Tetragonal Ti2MoPt from first principles

Ti2MoPt was modelled from Ti2MoPd (P4/mmm) by replacing Pd by Pt.

How was it computed?
Our DFT code relaxed the cell in r2SCAN, with our DFT code's soft PAW datasets, plane waves to 500 eV, Gaussian smearing of 0.1 eV. That geometry also served for RPA@r2SCAN (VASP). A copy was also relaxed with the hybrid HSE06 (our DFT code) and PBEsol (our DFT code).

Computing times, on virtual CPUs of a shared AMD EPYC server
Method | k-points | One run
r2SCAN (our DFT code) | 12×12×6 | 36 s on 1 CPU
r2SCAN (VASP) | 12×12×6 | not given
PBEsol (our DFT code) | 12×12×6 | 28 s on 1 CPU
revTPSS (VASP) | 12×12×6 | not given
MS1 (VASP) | 12×12×6 | not given
HSE06 (our DFT code) | 10×10×5 | 26 s on 4 CPUs
RPA@r2SCAN (VASP) | n/a | not given
One run is the wall time to compute the 4-atom cell from scratch, at fixed geometry with those k-points, plus any analysis of its bands, orbitals and charges, which differs between methods. The RPA's time for a cell covers about twenty starts of its program, on the primitive cell and several k-meshes, which count as one run.

The RPA's numerical error is about 5 meV per atom in a crystal with a clear gap and 15 in one without, or at times three times that, so it doesn't resolve smaller differences. The Fermi velocity is from interpolated bands, which at times puts it 10 to 20% too low. HSE06 tends to make a metal's bands too wide and its moments too large, so a GGA is often nearer to measurement. The density of states is a broadened average over interpolated bands, and can be 20% or more from the value at the Fermi level itself.

Where are the atoms?
The crystal is tetragonal, P4/mmm (No. 123), with a = 3.168 Å, c = 6.213 Å. Its sites are Ti 2g (0, 0, 0.241); Mo 1c (1/2, 1/2, 0); Pt 1d (1/2, 1/2, 1/2).

What does the calculation predict?
Property | r2SCAN | HSE06 | PBEsol | RPA@r2SCAN
Formation energy (eV/atom) | −0.657 | −0.685 | −0.620 | −0.594
Volume per atom (Å³) | 15.59 | 15.48 | 15.23 | n/a
Bulk modulus (GPa) | 196 | n/a | 202 | n/a
Density of states at E_F (states/eV per atom) | 0.67 | 0.47 | 0.71 | n/a
Shear modulus (GPa) | 52 | n/a | 57 | n/a
Debye temperature from elasticity (K) | 303 | n/a | 316 | n/a
Mean Fermi velocity (10⁵ m/s) | 3.4 | 4.7 | 3.2 | n/a

It has no band gap in r2SCAN, and the states at the Fermi level are mainly Ti d and Mo d. It has none in HSE06 either. With 16×16×8 k-points in place of 12×12×6, r2SCAN gives a mean Fermi velocity of 3.7 × 10⁵ m/s.

What is known of its stability?
At 0 K, PBEsol finds no imaginary vibration at the zone centre.